Relaxed structures: Mo2Co

A uniaxial stress strained Mo2Co along [110]. Positive strain is tensile. The atoms and the rest of the lattice relaxed, so that the only stress is the imposed one.

Mo2Co (I4/mcm), -0.75% uniaxial strain along [110], relaxed in r2SCAN:
{"group": "Fmmm", "cell": {"a": 4.77, "b": 8.286, "c": 8.377}, "sites": [["Co", "8f", 0.25, 0.25, 0.25], ["Mo", "8h", 0, 0.1561, 0.5], ["Mo", "8i", 0, 0, 0.1561]]}

Mo2Co (I4/mcm), -0.75% uniaxial strain along [110], relaxed in PBEsol:
{"group": "Fmmm", "cell": {"a": 4.738, "b": 8.249, "c": 8.339}, "sites": [["Co", "8f", 0.25, 0.25, 0.25], ["Mo", "8h", 0, 0.1561, 0.5], ["Mo", "8i", 0, 0, 0.1559]]}

Mo2Co (I4/mcm), -1.5% uniaxial strain along [110], relaxed in r2SCAN:
{"group": "Fmmm", "cell": {"a": 4.778, "b": 8.223, "c": 8.406}, "sites": [["Co", "8f", 0.25, 0.25, 0.25], ["Mo", "8h", 0, 0.1559, 0], ["Mo", "8i", 0, 0, 0.3441]]}

Mo2Co (I4/mcm), -1.5% uniaxial strain along [110], relaxed in PBEsol:
{"group": "Fmmm", "cell": {"a": 4.747, "b": 8.187, "c": 8.367}, "sites": [["Co", "8f", 0.25, 0.25, 0.25], ["Mo", "8h", 0, 0.1561, 0], ["Mo", "8i", 0, 0, 0.3443]]}

Mo2Co (I4/mcm), -2.25% uniaxial strain along [110], relaxed in r2SCAN:
{"group": "Fmmm", "cell": {"a": 4.787, "b": 8.161, "c": 8.436}, "sites": [["Co", "8f", 0.25, 0.25, 0.25], ["Mo", "8h", 0, 0.1558, 0], ["Mo", "8i", 0, 0, 0.3443]]}

Mo2Co (I4/mcm), -2.25% uniaxial strain along [110], relaxed in PBEsol:
{"group": "Fmmm", "cell": {"a": 4.755, "b": 8.125, "c": 8.396}, "sites": [["Co", "8f", 0.25, 0.25, 0.25], ["Mo", "8h", 0, 0.1561, 0], ["Mo", "8i", 0, 0, 0.3446]]}

Mo2Co (I4/mcm), -2.25% uniaxial strain along [110], other dimensions held, relaxed in r2SCAN:
{"group": "Fmmm", "cell": {"a": 4.762, "b": 8.161, "c": 8.349}, "sites": [["Co", "8f", 0.25, 0.25, 0.25], ["Mo", "8h", 0, 0.1558, 0], ["Mo", "8i", 0, 0, 0.3444]]}

Mo2Co (I4/mcm), -2.25% uniaxial strain along [110], other dimensions held, relaxed in PBEsol:
{"group": "Fmmm", "cell": {"a": 4.729, "b": 8.125, "c": 8.312}, "sites": [["Co", "8f", 0.25, 0.25, 0.25], ["Mo", "8h", 0, 0.1559, 0], ["Mo", "8i", 0, 0, 0.3447]]}
